Relaxed structures: GeSiN2O

In GeSiN2O, a fraction x of the Ge atoms was replaced by Ti. Every composition used one cell of 10 atoms with 2 of these sites, and the atoms and the lattice relaxed.

GeSiN2O (P21), relaxed in PBE (VASP):
{"group": "P2_1", "cell": {"a": 5.41, "b": 5.027, "c": 5.429, "beta": 116.69}, "sites": [["Ge", "2a", 0.0248, 0.2262, 0.6772], ["N", "2a", 0.0948, 0.87, 0.6696], ["N", "2a", 0.3506, 0.3901, 0.919], ["O", "2a", 0.2354, 0.7932, 0.2164], ["Si", "2a", 0.3329, 0.7278, 0.9769]]}

GeSiN2O (P21), relaxed in AM05 (Quantum ESPRESSO):
{"group": "P2_1", "cell": {"a": 5.385, "b": 4.999, "c": 5.403, "beta": 116.66}, "sites": [["Ge", "2a", 0.0246, 0.2261, 0.677], ["N", "2a", 0.0932, 0.8697, 0.6693], ["N", "2a", 0.3496, 0.3887, 0.9195], ["O", "2a", 0.236, 0.7952, 0.2181], ["Si", "2a", 0.3323, 0.7276, 0.9776]]}

GeSiN2O (P21), relaxed in r2SCAN+D3(BJ)-ATM (our DFT code):
{"group": "P2_1", "cell": {"a": 5.34, "b": 4.968, "c": 5.355, "beta": 116.71}, "sites": [["Ge", "2a", 0.0229, 0.2262, 0.6766], ["N", "2a", 0.0903, 0.8687, 0.6708], ["N", "2a", 0.3488, 0.3884, 0.9226], ["O", "2a", 0.2403, 0.7962, 0.2221], ["Si", "2a", 0.3332, 0.7278, 0.9789]]}

TiGeSi2N4O2 (P1), relaxed in PBE (VASP):
10
Lattice="5.5448 0.019 -0.0283 0.0176 5.0836 0.0255 -2.4971 0.016 4.9149" pbc="T T T"
Ti 3.718 3.951 0.096
N 3.399 0.682 0.551
O 0.522 1.052 1.057
Si 4.572 1.403 1.632
N 4.247 3.104 1.74
N -1.075 0.537 3.19
Si -1.477 3.927 3.281
O 2.518 3.741 3.753
N -0.432 3.182 4.45
Ge -0.675 1.4 4.798

TiGeSi2N4O2 (P1), relaxed in AM05 (Quantum ESPRESSO):
10
Lattice="5.5184 0.0206 -0.0305 0.0191 5.0576 0.0269 -2.4872 0.0166 4.8938" pbc="T T T"
Ti 3.7 3.933 0.093
N 3.383 0.678 0.544
O 0.527 1.039 1.054
Si 4.555 1.398 1.62
N 4.231 3.097 1.726
N -1.072 0.541 3.181
Si -1.474 3.909 3.269
O 2.498 3.719 3.733
N -0.432 3.166 4.438
Ge -0.673 1.393 4.778

TiGeSi2N4O2 (P1), relaxed in r2SCAN+D3(BJ)-ATM (our DFT code):
10
Lattice="5.4753 0.0149 -0.0336 0.0138 5.0177 0.0273 -2.4708 0.0196 4.8564" pbc="T T T"
Ti 3.672 3.896 0.079
N 3.374 0.685 0.524
O 0.533 1.009 1.07
Si 4.528 1.383 1.613
N 4.234 3.075 1.709
N -1.086 0.544 3.166
Si -1.477 3.881 3.242
O 2.45 3.668 3.648
N -0.467 3.153 4.431
Ge -0.676 1.384 4.755

TiSiN2O (P21), relaxed in AM05 (Quantum ESPRESSO):
{"group": "P2_1", "cell": {"a": 5.6, "b": 5.038, "c": 5.665, "beta": 117.5}, "sites": [["N", "2a", 0.1118, 0.8766, 0.6714], ["N", "2a", 0.3551, 0.3949, 0.9093], ["O", "2a", 0.2196, 0.7725, 0.1851], ["Si", "2a", 0.3384, 0.7308, 0.9709], ["Ti", "2a", 0.0156, 0.2324, 0.6799]]}

TiSiN2O (P21), relaxed in r2SCAN+D3(BJ)-ATM (our DFT code):
{"group": "P2_1", "cell": {"a": 5.569, "b": 5.001, "c": 5.638, "beta": 117.7}, "sites": [["N", "2a", 0.1069, 0.8725, 0.6738], ["N", "2a", 0.3545, 0.3933, 0.9156], ["O", "2a", 0.2294, 0.7787, 0.1922], ["Si", "2a", 0.3394, 0.7304, 0.9732], ["Ti", "2a", 0.0126, 0.2324, 0.68]]}
